Relaxed structures: MoVS2Se2

In MoVS2Se2, every V atom was replaced by Ti or Ta. Each began in the structure of MoVS2Se2, and the atoms and the lattice relaxed within its symmetry.

MoVS2Se2 (P-6m2), spin-polarized, relaxed in rev-vdW-DF2 (VASP):
{"group": "P-6m2", "cell": {"a": 3.239, "c": 12.336}, "sites": [["Mo", "1c", "1/3", "2/3", 0], ["S", "2h", "1/3", "2/3", 0.3816], ["Se", "2g", 0, 0, 0.1377], ["V", "1b", 0, 0, 0.5]]}

MoTiS2Se2 (P-6m2), relaxed in rev-vdW-DF2 (VASP):
{"group": "P-6m2", "cell": {"a": 3.317, "c": 12.368}, "sites": [["Mo", "1c", "1/3", "2/3", 0], ["S", "2h", "1/3", "2/3", 0.3782], ["Se", "2g", 0, 0, 0.135], ["Ti", "1b", 0, 0, 0.5]]}

MoTaS2Se2 (P-6m2), held on the lattice of MoVS2Se2, relaxed in rev-vdW-DF2 (VASP):
{"group": "P-6m2", "cell": {"a": 3.239, "c": 12.336}, "sites": [["Mo", "1c", "1/3", "2/3", 0], ["S", "2h", "1/3", "2/3", 0.371], ["Se", "2g", 0, 0, 0.1373], ["Ta", "1b", 0, 0, 0.5]]}
